Relaxed structures: MnIrCoGe

In MnIrCoGe, one Ir atom in 8 was replaced by Fe or Ag. All runs used one cell of 32 atoms, in which the atoms and the lattice relaxed.

Fe substituting for Ir in MnIrCoGe (F-43m), 1 in 8, spin-polarized, relaxed in r2SCAN:
{"group": "F-43m", "cell": {"a": 11.782}, "sites": [["Co", "4c", 0.25, 0.25, 0.25], ["Co", "4d", 0.25, 0.25, 0.75], ["Co", "24f", 0, 0, 0.2509], ["Fe", "4a", 0, 0, 0], ["Ge", "16e", 0.1205, 0.1205, 0.8795], ["Ge", "16e", 0.1257, 0.1257, 0.3743], ["Ir", "4b", 0, 0, 0.5], ["Ir", "24g", 0.0001, 0.25, 0.25], ["Mn", "16e", 0.1212, 0.1212, 0.1212], ["Mn", "16e", 0.1255, 0.1255, 0.6255]]}

Fe substituting for Ir in MnIrCoGe (F-43m), 1 in 8, spin-polarized, relaxed in PBEsol:
{"group": "F-43m", "cell": {"a": 11.697}, "sites": [["Co", "4c", 0.25, 0.25, 0.25], ["Co", "4d", 0.25, 0.25, 0.75], ["Co", "24f", 0, 0, 0.2511], ["Fe", "4a", 0, 0, 0], ["Ge", "16e", 0.1201, 0.1201, 0.8799], ["Ge", "16e", 0.1257, 0.1257, 0.3743], ["Ir", "4b", 0, 0, 0.5], ["Ir", "24g", 0.0002, 0.25, 0.75], ["Mn", "16e", 0.1213, 0.1213, 0.1213], ["Mn", "16e", 0.1255, 0.1255, 0.6255]]}

Ag substituting for Ir in MnIrCoGe (F-43m), 1 in 8, spin-polarized, relaxed in r2SCAN:
{"group": "F-43m", "cell": {"a": 11.906}, "sites": [["Ag", "4a", 0, 0, 0], ["Co", "4c", 0.25, 0.25, 0.25], ["Co", "4d", 0.25, 0.25, 0.75], ["Co", "24f", 0, 0, 0.249], ["Ge", "16e", 0.1245, 0.1245, 0.3755], ["Ge", "16e", 0.1289, 0.1289, 0.8711], ["Ir", "4b", 0, 0, 0.5], ["Ir", "24g", 0.0002, 0.25, 0.25], ["Mn", "16e", 0.1244, 0.1244, 0.6244], ["Mn", "16e", 0.1267, 0.1267, 0.1267]]}

Ag substituting for Ir in MnIrCoGe (F-43m), 1 in 8, spin-polarized, relaxed in PBEsol:
{"group": "F-43m", "cell": {"a": 11.779}, "sites": [["Ag", "4a", 0, 0, 0], ["Co", "4c", 0.25, 0.25, 0.25], ["Co", "4d", 0.25, 0.25, 0.75], ["Co", "24f", 0, 0, 0.2528], ["Ge", "16e", 0.1247, 0.1247, 0.3753], ["Ge", "16e", 0.1264, 0.1264, 0.8736], ["Ir", "4b", 0, 0, 0.5], ["Ir", "24g", 0.0001, 0.25, 0.75], ["Mn", "16e", 0.1247, 0.1247, 0.6247], ["Mn", "16e", 0.1252, 0.1252, 0.1252]]}
